Crystal record: Fe3Zn (Pm-3m)

This crystal was built from Fe3Ag (P4/mmm; itself made from Fe3Pt by substitution) by replacing Ag by Zn.

PBEsol: plane-wave DFT (our DFT code), gave the structure
PET-OMat-S: machine-learned potential, relaxed for itself
LDA: plane-wave DFT (VASP), relaxed for itself

Computing times, on virtual CPUs of a shared Intel Xeon (Granite Rapids) server
Method | k-points | One run
PBEsol (our DFT code) | 9×9×9 | 22 s on 1 CPU
LDA (VASP) | 9×9×9 | not given
PET-OMat-S | n/a | 1.4 s on 1 CPU
One run is the wall time to compute the 4-atom cell from scratch, at fixed geometry with those k-points, plus any analysis of its bands, orbitals and charges, which differs between methods.

The density of states is a broadened average over interpolated bands, and can be 20% or more from the value at the Fermi level itself. The Fermi velocity is from interpolated bands, which at times puts it 10 to 20% too low. Bulk Fe3Zn was computed with parallel spins. At its relaxed geometry under PBEsol, the lower of two antiparallel starts ends about 70 meV per magnetic atom higher, and no other order was tried.

data_Fe3Zn
_symmetry_space_group_name_H-M 'Pm-3m'
_symmetry_Int_Tables_number 221
_cell_length_a 3.576
_cell_length_b 3.576
_cell_length_c 3.576
_cell_angle_alpha 90
_cell_angle_beta 90
_cell_angle_gamma 90
loop_
_atom_site_label
_atom_site_fract_x
_atom_site_fract_y
_atom_site_fract_z
Fe1 0 0 0.5
Zn1 0.5 0.5 0.5

Property | PBEsol | PET-OMat-S | LDA
Formation energy (eV/atom) | 0.043 | 0.011 | 0.041
Spin moment per atom (μB) | 1.68 | n/a | 1.44
Volume per atom (Å³) | 11.43 | 12.17 | 10.86
Bulk modulus (GPa) | 140 | 130 | 204
Density of states at E_F (states/eV per atom) | 0.93 | n/a | 0.99
Shear modulus (GPa) | 59 | 48 | 73
Highest phonon at Γ (cm⁻¹) | 306 | 277 | n/a
Mean Fermi velocity (10⁵ m/s) | 2.8 | n/a | 2.7

It has no band gap in PBEsol, and the states at the Fermi level are mainly Fe d.

At 0 K, PBEsol finds no imaginary vibration at the zone centre. In PBEsol it is unstable against its elements.